Computed properties of Ca2Al2S5 (Ima2)

Ca2Al2S5 was derived from Ca2Al2O5 (Ima2) by replacing O by S.

Our DFT code relaxed the cell in r2SCAN, with our DFT code's soft PAW datasets, plane waves to 500 eV, Gaussian smearing of 0.02 eV. A copy was also relaxed with the hybrid HSE06 (our DFT code), PBEsol (our DFT code) and MS-B86bl (VASP).

Computing times, on virtual CPUs of a shared AMD EPYC server
Method | k-points | One run
r2SCAN (our DFT code) | 4×4×4 | 1.7 min on 1 CPU
PBEsol (our DFT code) | 4×4×4 | 91 s on 1 CPU
MS-B86bl (VASP) | 4×4×4 | not given
HSE06 (our DFT code) | 3×3×3 | 89 s on 2 CPUs
One run is the wall time to compute the 18-atom cell from scratch, at fixed geometry with those k-points, plus any analysis of its bands, orbitals and charges, which differs between methods. Semilocal runs correct the energies, forces and stresses of HSE06 (our DFT code) for a coarse k-mesh, and a single run's time leaves them out.

The formation energy's elemental references include the S8 molecule. MS-B86bl is a meta-GGA “made simple”, meant for molecules on metals. MS-B86bl typically makes a semiconductor's gap 0.8 eV too narrow. The HSE06 k-mesh is coarse, which can put its gap about 0.05 eV off.

Orthorhombic, Ima2 (No. 46), with a = 16.804 Å, b = 6.914 Å, c = 6.552 Å
S 4b (1/4, 0.115, 0.104), 8c (0.0235, 0.238, 0.256), 8c (0.1429, 0.579, 0.056)
Al 4a (0, 0, 0.509), 4b (1/4, 0.087, 0.456)
Ca 8c (0.1023, 0.540, 0.485)

Ca has 7 S at 2.76 to 3.08 Å.

Property | r2SCAN | HSE06 | PBEsol | MS-B86bl
Band gap (eV) | 1.78 | 2.20 | 1.41 | 1.66
Formation energy (eV/atom) | −1.730 | −1.632 | −1.536 | −1.483
Volume per atom (Å³) | 21.14 | 21.12 | 20.71 | 21.78
Mean static permittivity | 13.8 | n/a | 14.0 | n/a
Bulk modulus (GPa) | n/a | 67 | 66 | n/a
Harmonic-mean electron mass (m_e) | 0.437 | 0.420 | 0.461 | 0.430
Mean electronic permittivity | 5.12 | n/a | 5.81 | n/a
Shear modulus (GPa) | n/a | 29 | 28 | n/a
Debye temperature from elasticity (K) | n/a | 402 | 397 | n/a
Highest TO phonon at Γ (cm⁻¹) | 459 | 460 | 452 | n/a

In r2SCAN the gap is direct; the valence edge is mainly S p; the conduction edge is mainly Al s and S p.

At 0 K, r2SCAN finds no imaginary vibration at the zone centre.